Relaxed structures: SrNiGe3

In SrNiGe3, every Ni atom was replaced by Rh, Pd or Ir. Each began in the structure of SrNiGe3, and the atoms and the lattice relaxed within its symmetry.

SrNiGe3 (I4mm), relaxed in LDA (VASP):
{"group": "I4mm", "cell": {"a": 4.302, "c": 9.839}, "sites": [["Ge", "2a", 0, 0, 0.4153], ["Ge", "4b", 0, 0.5, 0.2495], ["Ni", "2a", 0, 0, 0.6505], ["Sr", "2a", 0, 0, 0.9982]]}

SrNiGe3 (I4mm), relaxed in N12 (VASP):
{"group": "I4mm", "cell": {"a": 4.305, "c": 9.869}, "sites": [["Ge", "2a", 0, 0, 0.4133], ["Ge", "4b", 0, 0.5, 0.25], ["Ni", "2a", 0, 0, 0.6499], ["Sr", "2a", 0, 0, 0.9996]]}

SrRhGe3 (I4mm), relaxed in LDA (VASP):
{"group": "I4mm", "cell": {"a": 4.402, "c": 10.012}, "sites": [["Ge", "2a", 0, 0, 0.4103], ["Ge", "4b", 0, 0.5, 0.2524], ["Rh", "2a", 0, 0, 0.6485], ["Sr", "2a", 0, 0, 0.9992]]}

SrRhGe3 (I4mm), relaxed in N12 (VASP):
{"group": "I4mm", "cell": {"a": 4.394, "c": 10.077}, "sites": [["Ge", "2a", 0, 0, 0.4085], ["Ge", "4b", 0, 0.5, 0.2537], ["Rh", "2a", 0, 0, 0.6472], ["Sr", "2a", 0, 0, 0.9998]]}

SrRhGe3 (I4mm), relaxed in r2SCAN+rVV10 (our DFT code):
{"group": "I4mm", "cell": {"a": 4.44, "c": 10.092}, "sites": [["Ge", "2a", 0, 0, 0.4091], ["Ge", "4b", 0, 0.5, 0.2528], ["Rh", "2a", 0, 0, 0.6485], ["Sr", "2a", 0, 0, 0.9997]]}

SrRhGe3 (I4mm), relaxed in HSE06 (our DFT code):
{"group": "I4mm", "cell": {"a": 4.447, "c": 10.117}, "sites": [["Ge", "2a", 0, 0, 0.411], ["Ge", "4b", 0, 0.5, 0.2518], ["Rh", "2a", 0, 0, 0.6491], ["Sr", "2a", 0, 0, 0.9991]]}

SrPdGe3 (I4mm), relaxed in LDA (VASP):
{"group": "I4mm", "cell": {"a": 4.437, "c": 10.078}, "sites": [["Ge", "2a", 0, 0, 0.4035], ["Ge", "4b", 0, 0.5, 0.256], ["Pd", "2a", 0, 0, 0.6463], ["Sr", "2a", 0, 0, 0.0011]]}

SrPdGe3 (I4mm), relaxed in N12 (VASP):
{"group": "I4mm", "cell": {"a": 4.437, "c": 10.171}, "sites": [["Ge", "2a", 0, 0, 0.4016], ["Ge", "4b", 0, 0.5, 0.2574], ["Pd", "2a", 0, 0, 0.6442], ["Sr", "2a", 0, 0, 0.0024]]}

SrPdGe3 (I4mm), relaxed in r2SCAN+rVV10 (our DFT code):
{"group": "I4mm", "cell": {"a": 4.476, "c": 10.186}, "sites": [["Ge", "2a", 0, 0, 0.4016], ["Ge", "4b", 0, 0.5, 0.2565], ["Pd", "2a", 0, 0, 0.646], ["Sr", "2a", 0, 0, 0.0022]]}

SrIrGe3 (I4mm), relaxed in LDA (VASP):
{"group": "I4mm", "cell": {"a": 4.428, "c": 10.014}, "sites": [["Ge", "2a", 0, 0, 0.4101], ["Ge", "4b", 0, 0.5, 0.253], ["Ir", "2a", 0, 0, 0.648], ["Sr", "2a", 0, 0, 0.9988]]}

SrIrGe3 (I4mm), relaxed in N12 (VASP):
{"group": "I4mm", "cell": {"a": 4.415, "c": 10.038}, "sites": [["Ge", "2a", 0, 0, 0.409], ["Ge", "4b", 0, 0.5, 0.2537], ["Ir", "2a", 0, 0, 0.6472], ["Sr", "2a", 0, 0, 0.9993]]}

SrIrGe3 (I4mm), relaxed in r2SCAN+rVV10 (our DFT code):
{"group": "I4mm", "cell": {"a": 4.46, "c": 10.066}, "sites": [["Ge", "2a", 0, 0, 0.4103], ["Ge", "4b", 0, 0.5, 0.2528], ["Ir", "2a", 0, 0, 0.6483], ["Sr", "2a", 0, 0, 0.9988]]}

SrIrGe3 (I4mm), relaxed in HSE06 (our DFT code):
{"group": "I4mm", "cell": {"a": 4.47, "c": 10.095}, "sites": [["Ge", "2a", 0, 0, 0.4119], ["Ge", "4b", 0, 0.5, 0.2519], ["Ir", "2a", 0, 0, 0.6489], ["Sr", "2a", 0, 0, 0.9984]]}

SrIrGe3 (I4mm), held on the lattice of SrNiGe3, relaxed in r2SCAN (our DFT code):
{"group": "I4mm", "cell": {"a": 4.363, "c": 9.976}, "sites": [["Ge", "2a", 0, 0, 0.4086], ["Ge", "4b", 0, 0.5, 0.2543], ["Ir", "2a", 0, 0, 0.6466], ["Sr", "2a", 0, 0, 0.9991]]}

SrIrGe3 (I4mm), held on the lattice of SrNiGe3, relaxed in PBEsol (our DFT code):
{"group": "I4mm", "cell": {"a": 4.33, "c": 9.91}, "sites": [["Ge", "2a", 0, 0, 0.4079], ["Ge", "4b", 0, 0.5, 0.2548], ["Ir", "2a", 0, 0, 0.6461], ["Sr", "2a", 0, 0, 0.9993]]}

SrIrGe3 (I4mm), held on the lattice of SrNiGe3, relaxed in LDA (VASP):
{"group": "I4mm", "cell": {"a": 4.302, "c": 9.838}, "sites": [["Ge", "2a", 0, 0, 0.4078], ["Ge", "4b", 0, 0.5, 0.255], ["Ir", "2a", 0, 0, 0.6459], ["Sr", "2a", 0, 0, 0.9992]]}

SrIrGe3 (I4mm), held on the lattice of SrNiGe3, relaxed in N12 (VASP):
{"group": "I4mm", "cell": {"a": 4.305, "c": 9.869}, "sites": [["Ge", "2a", 0, 0, 0.4069], ["Ge", "4b", 0, 0.5, 0.2555], ["Ir", "2a", 0, 0, 0.6454], ["Sr", "2a", 0, 0, 0.9997]]}

SrIrGe3 (I4mm), held on the lattice of SrNiGe3, relaxed in r2SCAN+rVV10 (our DFT code):
{"group": "I4mm", "cell": {"a": 4.346, "c": 9.932}, "sites": [["Ge", "2a", 0, 0, 0.4082], ["Ge", "4b", 0, 0.5, 0.2545], ["Ir", "2a", 0, 0, 0.6464], ["Sr", "2a", 0, 0, 0.9993]]}

SrIrGe3 (I4mm), held on the lattice of SrNiGe3, relaxed in HSE06 (our DFT code):
{"group": "I4mm", "cell": {"a": 4.336, "c": 10.057}, "sites": [["Ge", "2a", 0, 0, 0.4106], ["Ge", "4b", 0, 0.5, 0.2539], ["Ir", "2a", 0, 0, 0.6464], ["Sr", "2a", 0, 0, 0.9981]]}
